Mg2IrZn2 (C2/c)

The starting structure is a calculated one from the Alexandria database (agm003400311).

Our DFT code relaxed the cell in r2SCAN, with our DFT code's soft PAW datasets, plane waves to 500 eV, Gaussian smearing of 0.1 eV. A copy was also relaxed with PBEsol (our DFT code) and the machine-learned potential PET-OMAD-S.

Computing times, on virtual CPUs of a shared AMD EPYC server
Method | k-points | One run
r2SCAN (our DFT code) | 8×8×5 | 80 s on 1 CPU
r2SCAN (VASP) | 8×8×5 | not given
PBEsol (our DFT code) | 8×8×5 | 62 s on 1 CPU
r2SCAN+SOC (our DFT code) | 8×8×5 | 92 s on 4 CPUs
rMS-RPBEl (VASP) | 8×8×5 | not given
HSE06 (our DFT code) | 8×8×5 | 1.9 min on 8 CPUs
PET-OMAD-S | n/a | under 1 s on 1 CPU
One run is the wall time to compute the 10-atom cell from scratch, at fixed geometry with those k-points, plus any analysis of its bands, orbitals and charges, which differs between methods.

The density of states is a broadened average over interpolated bands, and can be 20% or more from the value at the Fermi level itself.

Property | Method and value
Formation energy (eV/atom) | r2SCAN gives −0.288, PBEsol gives −0.243, PET-OMAD-S gives −0.261
Volume per atom (Å³) | r2SCAN gives 15.52, PBEsol gives 15.38, PET-OMAD-S gives 15.33
Bulk modulus (GPa) | PBEsol gives 94, PET-OMAD-S gives 91
Density of states at E_F (states/eV per atom) | r2SCAN gives 0.36, PBEsol gives 0.38
Shear modulus (GPa) | PBEsol gives 41, PET-OMAD-S gives 44
Debye temperature from elasticity (K) | PBEsol gives 303, PET-OMAD-S gives 314
Highest phonon at Γ (cm⁻¹) | PBEsol gives 344, PET-OMAD-S gives 345

It has no band gap in r2SCAN. It has none in HSE06 either.

At 0 K, PBEsol finds no imaginary vibration at the zone centre.

data_Mg2IrZn2
_symmetry_space_group_name_H-M 'C2/c'
_symmetry_Int_Tables_number 15
_cell_length_a 9.695
_cell_length_b 4.848
_cell_length_c 7.048
_cell_angle_alpha 90
_cell_angle_beta 110.44
_cell_angle_gamma 90
loop_
_atom_site_label
_atom_site_fract_x
_atom_site_fract_y
_atom_site_fract_z
Mg1 0.1958 0.1359 0.1424
Zn1 0.081 0.3301 0.4405
Ir1 0 0.1838 0.75